Relaxed structures: ZrNiCuAl

Films of ZrNiCuAl with (110) faces were cut to different thicknesses. Each has the bulk's composition, and bare surfaces. The in-plane lattice was held at the bulk's, and all atoms relaxed.

ZrNiCuAl (F-43m), relaxed in r2SCAN+rVV10:
{"group": "F-43m", "cell": {"a": 6.123}, "sites": [["Al", "4b", 0, 0, 0.5], ["Cu", "4d", 0.25, 0.25, 0.75], ["Ni", "4c", 0.25, 0.25, 0.25], ["Zr", "4a", 0, 0, 0]]}

The (110) surface of ZrNiCuAl (F-43m), 4.3 Å film, relaxed in r2SCAN:
8
Lattice="6.1391 0 0 0 4.341 0 0 0 15.1601" pbc="T T F"
Zr 3.106 2.171 6.352
Cu 1.379 0 6.539
Al 6.08 2.171 6.723
Ni 4.782 0 6.796
Al 3.011 0 8.438
Ni 1.712 2.171 8.364
Cu 4.449 2.171 8.621
Zr 0.037 0 8.808

The (110) surface of ZrNiCuAl (F-43m), 4.3 Å film, relaxed in PBEsol:
8
Lattice="6.1095 0 0 0 4.3201 0 0 0 15.1601" pbc="T T F"
Zr 3.09 2.16 6.372
Cu 1.38 0 6.541
Al 6.054 2.16 6.704
Ni 4.75 0 6.789
Ni 1.695 2.16 8.371
Al 2.999 0 8.456
Cu 4.435 2.16 8.619
Zr 0.035 0 8.788

The (110) surface of ZrNiCuAl (F-43m), 4.3 Å film, relaxed in r2SCAN+rVV10:
8
Lattice="6.1227 0 0 0 4.3294 0 0 0 15.1601" pbc="T T F"
Zr 3.098 2.165 6.344
Cu 1.376 0 6.55
Al 6.066 2.165 6.714
Ni 4.767 0 6.798
Al 3.005 0 8.446
Ni 1.705 2.165 8.362
Cu 4.437 2.165 8.61
Zr 0.036 0 8.816

The (110) surface of ZrNiCuAl (F-43m), 6.5 Å film, relaxed in r2SCAN:
12
Lattice="6.1391 0 0 0 4.341 0 0 0 17.3202" pbc="T T F"
Cu 1.419 0 6.405
Zr 3.058 2.171 6.442
Al 6.092 2.171 6.607
Ni 4.669 0 6.687
Zr 0.082 0 8.66
Al 3.104 0 8.66
Ni 1.756 2.171 8.66
Cu 4.485 2.171 8.66
Ni 4.669 0 10.633
Al 6.092 2.171 10.714
Cu 1.419 0 10.915
Zr 3.058 2.171 10.878

The (110) surface of ZrNiCuAl (F-43m), 6.5 Å film, relaxed in PBEsol:
12
Lattice="6.1095 0 0 0 4.3201 0 0 0 17.3202" pbc="T T F"
Cu 1.395 0 6.394
Zr 3.039 2.16 6.467
Al 6.066 2.16 6.603
Ni 4.651 0 6.696
Zr 0.096 0 8.66
Al 3.092 0 8.66
Ni 1.745 2.16 8.66
Cu 4.476 2.16 8.66
Ni 4.651 0 10.624
Al 6.066 2.16 10.717
Cu 1.395 0 10.927
Zr 3.039 2.16 10.854

The (110) surface of ZrNiCuAl (F-43m), 6.5 Å film, relaxed in r2SCAN+rVV10:
12
Lattice="6.1227 0 0 0 4.3294 0 0 0 17.3202" pbc="T T F"
Cu 1.421 0 6.421
Zr 3.054 2.165 6.438
Al 6.077 2.165 6.605
Ni 4.654 0 6.689
Zr 0.076 0 8.66
Al 3.092 0 8.66
Ni 1.747 2.165 8.66
Cu 4.47 2.165 8.66
Ni 4.654 0 10.632
Al 6.077 2.165 10.715
Cu 1.421 0 10.899
Zr 3.054 2.165 10.882

The (110) surface of ZrNiCuAl (F-43m), 8.6 Å film, relaxed in r2SCAN:
16
Lattice="6.1391 0 0 0 4.341 0 0 0 19.4803" pbc="T T F"
Zr 3.096 2.171 6.311
Cu 1.457 0 6.541
Al 6.104 2.171 6.574
Ni 4.671 0 6.697
Ni 1.669 2.171 8.439
Cu 4.5 2.171 8.5
Al 3.055 0 8.605
Zr 0.004 0 8.746
Zr 3.074 2.171 10.734
Al 6.124 2.171 10.876
Cu 1.43 0 10.98
Ni 4.738 0 11.041
Ni 1.602 2.171 12.784
Al 3.035 0 12.907
Cu 4.526 2.171 12.939
Zr 0.027 0 13.169

The (110) surface of ZrNiCuAl (F-43m), 8.6 Å film, relaxed in PBEsol:
16
Lattice="6.1095 0 0 0 4.3201 0 0 0 19.4803" pbc="T T F"
Zr 3.081 2.16 6.333
Cu 1.454 0 6.563
Al 6.079 2.16 6.576
Ni 4.64 0 6.713
Ni 1.658 2.16 8.449
Cu 4.484 2.16 8.507
Al 3.04 0 8.628
Zr 0.004 0 8.751
Zr 3.058 2.16 10.73
Al 6.095 2.16 10.852
Cu 1.429 0 10.973
Ni 4.712 0 11.032
Ni 1.586 2.16 12.767
Al 3.024 0 12.904
Cu 4.508 2.16 12.918
Zr 0.026 0 13.147

The (110) surface of ZrNiCuAl (F-43m), 8.6 Å film, relaxed in r2SCAN+rVV10:
16
Lattice="6.1227 0 0 0 4.3294 0 0 0 19.4803" pbc="T T F"
Zr 3.088 2.165 6.312
Cu 1.45 0 6.553
Al 6.09 2.165 6.571
Ni 4.66 0 6.703
Ni 1.663 2.165 8.44
Cu 4.489 2.165 8.498
Al 3.047 0 8.609
Zr 0.004 0 8.753
Zr 3.065 2.165 10.727
Al 6.108 2.165 10.872
Cu 1.428 0 10.982
Ni 4.724 0 11.04
Ni 1.599 2.165 12.777
Al 3.028 0 12.909
Cu 4.511 2.165 12.927
Zr 0.027 0 13.168
